Computed properties of ZrTi3Ta4Si4 (Amm2)

This crystal was derived from ZrTaSi (I4/mmm) by replacing 75% of the Zr by Ti in an ordered pattern.

Our DFT code relaxed the cell in r2SCAN, with our DFT code's soft PAW datasets, plane waves to 500 eV, Gaussian smearing of 0.1 eV. That geometry also served for optB86b-vdW (VASP). A copy was also relaxed with PBEsol (our DFT code) and the machine-learned potential PET-OMAD-S.

Computing times, on virtual CPUs of a shared AMD EPYC server
Method | k-points | One run
r2SCAN (our DFT code) | 6×6×6 | 1.7 min on 1 CPU
PBEsol (our DFT code) | 6×6×6 | 66 s on 1 CPU
optB86b-vdW (VASP) | 6×6×6 | not given
TM (VASP) | 6×6×6 | not given
r2SCAN+SOC (our DFT code) | 6×6×6 | 2.9 min on 2 CPUs
PET-OMAD-S | n/a | under 1 s on 1 CPU
One run is the wall time to compute the 12-atom cell from scratch, at fixed geometry with those k-points, plus any analysis of its bands, orbitals and charges, which differs between methods.

The density of states is a broadened average over interpolated bands, and can be 20% or more from the value at the Fermi level itself.

The crystal is orthorhombic (Amm2). Its primitive cell in POSCAR format:
ZrTi3Ta4Si4
1.0
0 3.7816 3.7816
0 3.7819 -3.7819
-7.1197 1.8908 1.8908
Si Zr Ti Ta
4 1 3 4
Direct
0.3647 0 0.2706
0.8596 0.5 0.2808
0.1381 0.5 0.7237
0.638 0 0.724
0.1787 0 0.6425
0.6749 0.5 0.6501
0.3248 0.5 0.3503
0.8246 0 0.3507
0.7491 0.2508 0.0018
0.2491 0.7492 0.0018
0.7491 0.7492 0.0018
0.2491 0.2508 0.0018

Property | Method and value
Formation energy (eV/atom) | r2SCAN gives −0.598, PBEsol gives −0.603, PET-OMAD-S gives −0.615
Volume per atom (Å³) | r2SCAN gives 16.97, PBEsol gives 16.63, PET-OMAD-S gives 16.67
Bulk modulus (GPa) | PET-OMAD-S gives 155
Density of states within 0.4 eV of E_F (states/eV per atom) | r2SCAN gives 0.54, PBEsol gives 0.58, optB86b-vdW gives 0.60

It has no band gap in r2SCAN, and the states at the Fermi level are mainly Ta d and Ti d.

At 0 K, PBEsol finds a vibration that is very soft or unstable.